Relaxed structures: HgGa5

In HgGa5, every Ga atom was replaced by Li, Al or In. Each began in the structure of HgGa5, and the atoms and the lattice relaxed within its symmetry.

HgGa5 (P-6m2), unstable to distortion according to a learned potential, relaxed in r2SCAN (VASP):
{"group": "P-6m2", "cell": {"a": 2.967, "c": 15.394}, "sites": [["Ga", "1f", "2/3", "1/3", 0.5], ["Ga", "2g", 0, 0, 0.346], ["Ga", "2i", "2/3", "1/3", 0.1896], ["Hg", "1a", 0, 0, 0]]}

HgLi5 (P-6m2), relaxed in PBEsol (VASP):
{"group": "P-6m2", "cell": {"a": 3.102, "c": 14.459}, "sites": [["Hg", "1a", 0, 0, 0], ["Li", "1f", "2/3", "1/3", 0.5], ["Li", "2g", 0, 0, 0.3282], ["Li", "2i", "2/3", "1/3", 0.1559]]}

HgAl5 (P-6m2), unstable to distortion according to a learned potential, relaxed in PBEsol (VASP):
{"group": "P-6m2", "cell": {"a": 2.902, "c": 14.523}, "sites": [["Al", "1f", "2/3", "1/3", 0.5], ["Al", "2g", 0, 0, 0.3405], ["Al", "2i", "2/3", "1/3", 0.1796], ["Hg", "1a", 0, 0, 0]]}

HgIn5 (P-6m2), relaxed in PBEsol (VASP):
{"group": "P-6m2", "cell": {"a": 3.296, "c": 16.097}, "sites": [["Hg", "1a", 0, 0, 0], ["In", "1f", "2/3", "1/3", 0.5], ["In", "2g", 0, 0, 0.3315], ["In", "2i", "2/3", "1/3", 0.1609]]}

HgAl5 (P-6m2), held on the lattice of HgGa5, relaxed in r2SCAN (VASP):
{"group": "P-6m2", "cell": {"a": 2.967, "c": 15.383}, "sites": [["Al", "1f", "2/3", "1/3", 0.5], ["Al", "2g", 0, 0, 0.3505], ["Al", "2i", "2/3", "1/3", 0.1997], ["Hg", "1a", 0, 0, 0]]}

HgAl5 (P-6m2), held on the lattice of HgGa5, relaxed in PBEsol (VASP):
{"group": "P-6m2", "cell": {"a": 2.966, "c": 14.932}, "sites": [["Al", "1f", "2/3", "1/3", 0.5], ["Al", "2g", 0, 0, 0.3414], ["Al", "2i", "2/3", "1/3", 0.1814], ["Hg", "1a", 0, 0, 0]]}
